Relaxed structures: MgRh4Zn2Ge

One point defect at a time was put into MgRh4Zn2Ge: Ge vacancy; Zn-on-Rh antisite. The perfect cell has 32 atoms. Its lattice was held, and the atoms relaxed.

MgRh4Zn2Ge (P4/mmm), relaxed in r2SCAN+D3(BJ):
{"group": "P4/mmm", "cell": {"a": 4.223, "c": 6.006}, "sites": [["Ge", "1d", 0.5, 0.5, 0.5], ["Mg", "1a", 0, 0, 0], ["Rh", "4i", 0, 0.5, 0.2606], ["Zn", "1b", 0, 0, 0.5], ["Zn", "1c", 0.5, 0.5, 0]]}

A neutral Ge vacancy in MgRh4Zn2Ge (P4/mmm), 32-atom cell, relaxed in r2SCAN:
{"group": "I4/mmm", "cell": {"a": 8.492, "c": 12.088}, "sites": [["Ge", "2a", 0, 0, 0], ["Ge", "4c", 0, 0.5, 0], ["Mg", "8f", 0.25, 0.25, 0.25], ["Rh", "16n", 0, 0.2476, 0.1184], ["Rh", "16n", 0, 0.2533, 0.3797], ["Zn", "4d", 0, 0.5, 0.25], ["Zn", "4e", 0, 0, 0.2577], ["Zn", "8h", 0.2442, 0.2442, 0.5]]}

A neutral Ge vacancy in MgRh4Zn2Ge (P4/mmm), 32-atom cell, relaxed in PBEsol:
{"group": "I4/mmm", "cell": {"a": 8.46, "c": 12.051}, "sites": [["Ge", "2a", 0, 0, 0], ["Ge", "4c", 0, 0.5, 0], ["Mg", "8f", 0.25, 0.25, 0.25], ["Rh", "16n", 0, 0.2479, 0.1184], ["Rh", "16n", 0, 0.2523, 0.3801], ["Zn", "4d", 0, 0.5, 0.25], ["Zn", "4e", 0, 0, 0.257], ["Zn", "8h", 0.2447, 0.2447, 0.5]]}

A neutral Ge vacancy in MgRh4Zn2Ge (P4/mmm), 32-atom cell, relaxed in r2SCAN+D3(BJ):
{"group": "I4/mmm", "cell": {"a": 8.447, "c": 12.012}, "sites": [["Ge", "2a", 0, 0, 0], ["Ge", "4c", 0, 0.5, 0], ["Mg", "8f", 0.25, 0.25, 0.25], ["Rh", "16n", 0, 0.2478, 0.1188], ["Rh", "16n", 0, 0.2523, 0.3796], ["Zn", "4d", 0, 0.5, 0.25], ["Zn", "4e", 0, 0, 0.2571], ["Zn", "8h", 0.2445, 0.2445, 0.5]]}

A neutral Zn-on-Rh antisite in MgRh4Zn2Ge (P4/mmm), 32-atom cell, relaxed in r2SCAN:
32
Lattice="0 8.4916 0 -8.4916 0 0 4.2458 4.2458 6.0438" pbc="T T T"
Mg -4.246 4.269 0.004
Zn -6.346 6.369 0.018
Zn -2.146 6.369 0.018
Mg -4.246 8.469 0.004
Zn 0 2.123 1.5
Rh -4.246 2.123 1.574
Rh -6.406 4.181 1.581
Rh -2.085 4.181 1.581
Rh -4.246 6.369 1.617
Rh 0 6.369 1.582
Rh -6.406 8.556 1.581
Rh -2.085 8.556 1.581
Zn -4.246 4.251 3.023
Zn 0 4.27 3.032
Ge -2.119 6.369 3.021
Ge 2.119 6.369 3.021
Zn -4.246 8.486 3.023
Zn 0 8.467 3.032
Ge -6.276 10.615 3.091
Ge -2.216 10.615 3.091
Rh 0 10.615 4.35
Rh -2.118 4.251 4.465
Rh 2.118 4.251 4.465
Rh -4.246 6.369 4.513
Rh 0 6.369 4.468
Rh -2.118 8.486 4.465
Rh 2.118 8.486 4.465
Rh -4.246 10.615 4.492
Zn -2.074 6.369 6.015
Zn 2.074 6.369 6.015
Mg -4.246 8.546 6.008
Mg -4.246 12.683 6.008

A neutral Zn-on-Rh antisite in MgRh4Zn2Ge (P4/mmm), 32-atom cell, relaxed in PBEsol:
32
Lattice="0 8.4605 0 -8.4605 0 0 4.2302 4.2302 6.0255" pbc="T T T"
Mg -4.23 4.254 0.003
Zn -6.322 6.345 0.017
Zn -2.138 6.345 0.017
Mg -4.23 8.437 0.003
Zn 0 2.115 1.501
Rh -4.23 2.115 1.569
Rh -6.379 4.17 1.577
Rh -2.082 4.17 1.577
Rh -4.23 6.345 1.612
Rh 0 6.345 1.577
Rh -6.379 8.521 1.577
Rh -2.082 8.521 1.577
Zn -4.23 4.234 3.015
Zn 0 4.252 3.02
Ge -2.11 6.345 3.011
Ge 2.11 6.345 3.011
Zn 0 8.438 3.02
Zn -4.23 8.457 3.015
Ge -6.254 10.576 3.08
Ge -2.206 10.576 3.08
Rh 0 10.576 4.338
Rh -2.109 4.236 4.451
Rh 2.109 4.236 4.451
Rh -4.23 6.345 4.49
Rh 0 6.345 4.453
Rh -2.109 8.454 4.451
Rh 2.109 8.454 4.451
Rh -4.23 10.576 4.481
Zn -2.07 6.345 5.998
Zn 2.07 6.345 5.998
Mg -4.23 8.509 5.992
Mg -4.23 12.642 5.992

A neutral Zn-on-Rh antisite in MgRh4Zn2Ge (P4/mmm), 32-atom cell, relaxed in r2SCAN+D3(BJ):
32
Lattice="0 8.4466 0 -8.4466 0 0 4.2233 4.2233 6.0059" pbc="T T T"
Mg -4.223 4.245 0.004
Zn -6.312 6.335 0.017
Zn -2.134 6.335 0.017
Mg -4.223 8.424 0.004
Zn 0 2.112 1.488
Rh -4.223 2.112 1.559
Rh -6.372 4.162 1.567
Rh -2.075 4.162 1.567
Rh -4.223 6.335 1.6
Rh 0 6.335 1.567
Rh -6.372 8.508 1.567
Rh -2.075 8.508 1.567
Zn -4.223 4.229 3.004
Zn 0 4.245 3.012
Ge -2.108 6.335 3.001
Ge 2.108 6.335 3.001
Zn -4.223 8.441 3.004
Zn 0 8.425 3.012
Ge -6.246 10.558 3.069
Ge -2.2 10.558 3.069
Rh 0 10.558 4.332
Rh -2.106 4.229 4.442
Rh 2.106 4.229 4.442
Rh 0 6.335 4.444
Rh -2.106 8.441 4.442
Rh 2.106 8.441 4.442
Rh -4.223 6.335 4.488
Rh -4.223 10.558 4.467
Zn -2.068 6.335 5.979
Zn 2.068 6.335 5.979
Mg -4.223 8.499 5.972
Mg -4.223 12.618 5.972
